Relaxed structures: VTaNb2N4

The Nb and Ta atoms of VTaNb2N4 were arranged in different patterns on the sites that they share. All patterns used one cell of 16 atoms with 6 of these sites, and the atoms and the lattice relaxed.

VTaNb2N4 (P3m1), P3m1 order with 9% unlike pairs, relaxed in r2SCAN (VASP):
{"group": "P3m1", "cell": {"a": 2.907, "c": 11.283}, "sites": [["N", "1c", "2/3", "1/3", 0.0091], ["N", "1c", "2/3", "1/3", 0.24], ["N", "1c", "2/3", "1/3", 0.4969], ["N", "1c", "2/3", "1/3", 0.7539], ["Nb", "1a", 0, 0, 0.3682], ["Nb", "1a", 0, 0, 0.6248], ["Ta", "1a", 0, 0, 0.8818], ["V", "1a", 0, 0, 0.1253]]}

VTaNb2N4 (P3m1), P3m1 order with 9% unlike pairs, relaxed in PBEsol (VASP):
{"group": "P3m1", "cell": {"a": 2.889, "c": 11.209}, "sites": [["N", "1b", "1/3", "2/3", 0.0095], ["N", "1b", "1/3", "2/3", 0.24], ["N", "1b", "1/3", "2/3", 0.4968], ["N", "1b", "1/3", "2/3", 0.7536], ["Nb", "1a", 0, 0, 0.3682], ["Nb", "1a", 0, 0, 0.6247], ["Ta", "1a", 0, 0, 0.8818], ["V", "1a", 0, 0, 0.1254]]}

VTaNb2N4 (P-6m2), P-6m2 order with 18% unlike pairs, relaxed in r2SCAN (VASP):
{"group": "P-6m2", "cell": {"a": 2.906, "c": 11.286}, "sites": [["N", "2i", "2/3", "1/3", 0.115], ["N", "2i", "2/3", "1/3", 0.3725], ["Nb", "2g", 0, 0, 0.243], ["Ta", "1b", 0, 0, 0.5], ["V", "1a", 0, 0, 0]]}

VTaNb2N4 (P-6m2), P-6m2 order with 18% unlike pairs, relaxed in PBEsol (VASP):
{"group": "P-6m2", "cell": {"a": 2.888, "c": 11.213}, "sites": [["N", "2i", "2/3", "1/3", 0.1149], ["N", "2i", "2/3", "1/3", 0.3722], ["Nb", "2g", 0, 0, 0.2429], ["Ta", "1b", 0, 0, 0.5], ["V", "1a", 0, 0, 0]]}

VTaNb2N4 (P3m1), P3m1 order with 14% unlike pairs, relaxed in r2SCAN (VASP):
{"group": "P3m1", "cell": {"a": 2.907, "c": 22.569}, "sites": [["N", "1c", "2/3", "1/3", 0.0052], ["N", "1c", "2/3", "1/3", 0.1202], ["N", "1c", "2/3", "1/3", 0.2486], ["N", "1c", "2/3", "1/3", 0.3771], ["N", "1c", "2/3", "1/3", 0.5047], ["N", "1c", "2/3", "1/3", 0.6201], ["N", "1c", "2/3", "1/3", 0.749], ["N", "1c", "2/3", "1/3", 0.8765], ["Nb", "1a", 0, 0, 0.1843], ["Nb", "1a", 0, 0, 0.3126], ["Nb", "1a", 0, 0, 0.6842], ["Nb", "1a", 0, 0, 0.9412], ["Ta", "1a", 0, 0, 0.441], ["Ta", "1a", 0, 0, 0.8127], ["V", "1a", 0, 0, 0.0628], ["V", "1a", 0, 0, 0.5628]]}

VTaNb2N4 (P3m1), P3m1 order with 14% unlike pairs, relaxed in PBEsol (VASP):
{"group": "P3m1", "cell": {"a": 2.889, "c": 22.422}, "sites": [["N", "1c", "2/3", "1/3", 0.0053], ["N", "1c", "2/3", "1/3", 0.1202], ["N", "1c", "2/3", "1/3", 0.2485], ["N", "1c", "2/3", "1/3", 0.3769], ["N", "1c", "2/3", "1/3", 0.5049], ["N", "1c", "2/3", "1/3", 0.6201], ["N", "1c", "2/3", "1/3", 0.7489], ["N", "1c", "2/3", "1/3", 0.8767], ["Nb", "1a", 0, 0, 0.1842], ["Nb", "1a", 0, 0, 0.3124], ["Nb", "1a", 0, 0, 0.6842], ["Nb", "1a", 0, 0, 0.9414], ["Ta", "1a", 0, 0, 0.441], ["Ta", "1a", 0, 0, 0.8128], ["V", "1a", 0, 0, 0.0628], ["V", "1a", 0, 0, 0.5628]]}

VTaNb2N4 (P-6m2), P-6m2 order with 9% unlike pairs, relaxed in r2SCAN (VASP):
{"group": "P-6m2", "cell": {"a": 2.907, "c": 22.564}, "sites": [["N", "2i", "2/3", "1/3", 0.064], ["N", "2i", "2/3", "1/3", 0.1924], ["N", "2i", "2/3", "1/3", 0.3079], ["N", "2i", "2/3", "1/3", 0.4355], ["Nb", "1a", 0, 0, 0], ["Nb", "1b", 0, 0, 0.5], ["Nb", "2g", 0, 0, 0.1283], ["Ta", "2g", 0, 0, 0.3715], ["V", "2g", 0, 0, 0.2498]]}

VTaNb2N4 (P-6m2), P-6m2 order with 9% unlike pairs, relaxed in PBEsol (VASP):
{"group": "P-6m2", "cell": {"a": 2.889, "c": 22.417}, "sites": [["N", "2i", "2/3", "1/3", 0.064], ["N", "2i", "2/3", "1/3", 0.1923], ["N", "2i", "2/3", "1/3", 0.3075], ["N", "2i", "2/3", "1/3", 0.4356], ["Nb", "1a", 0, 0, 0], ["Nb", "1b", 0, 0, 0.5], ["Nb", "2g", 0, 0, 0.1282], ["Ta", "2g", 0, 0, 0.3714], ["V", "2g", 0, 0, 0.2496]]}
